Relaxed structures: SnMoSe4

In SnMoSe4, one Sn atom in 4 was replaced by In or Sb. All runs used one cell of 24 atoms, in which the atoms and the lattice relaxed.

SnMoSe4 (P-6m2), relaxed in rev-vdW-DF2 (VASP):
{"group": "P-6m2", "cell": {"a": 3.532, "c": 12.724}, "sites": [["Mo", "1c", "1/3", "2/3", 0], ["Se", "2g", 0, 0, 0.1261], ["Se", "2h", "1/3", "2/3", 0.3587], ["Sn", "1b", 0, 0, 0.5]]}

In substituting for Sn in SnMoSe4 (P-6m2), 1 in 4, relaxed in rev-vdW-DF2 (VASP):
{"group": "P-6m2", "cell": {"a": 7.06, "c": 12.695}, "sites": [["In", "1b", 0, 0, 0.5], ["Mo", "1e", "2/3", "1/3", 0], ["Mo", "3j", 0.1667, 0.3334, 0], ["Se", "2g", 0, 0, 0.1264], ["Se", "2i", "2/3", "1/3", 0.3593], ["Se", "6n", 0.167, 0.3341, 0.3587], ["Se", "6n", 0.5001, 0.0001, 0.1263], ["Sn", "3k", 0.0016, 0.5008, 0.5]]}

Sb substituting for Sn in SnMoSe4 (P-6m2), 1 in 4, relaxed in rev-vdW-DF2 (VASP):
{"group": "P-6m2", "cell": {"a": 6.954, "c": 13.217}, "sites": [["Mo", "1e", "2/3", "1/3", 0], ["Mo", "3j", 0.1667, 0.3333, 0], ["Sb", "1b", 0, 0, 0.5], ["Se", "2g", 0, 0, 0.1225], ["Se", "2i", "2/3", "1/3", 0.3586], ["Se", "6n", 0.168, 0.336, 0.355], ["Se", "6n", 0.5001, 0.0001, 0.1225], ["Sn", "3k", 0.0022, 0.5011, 0.5]]}
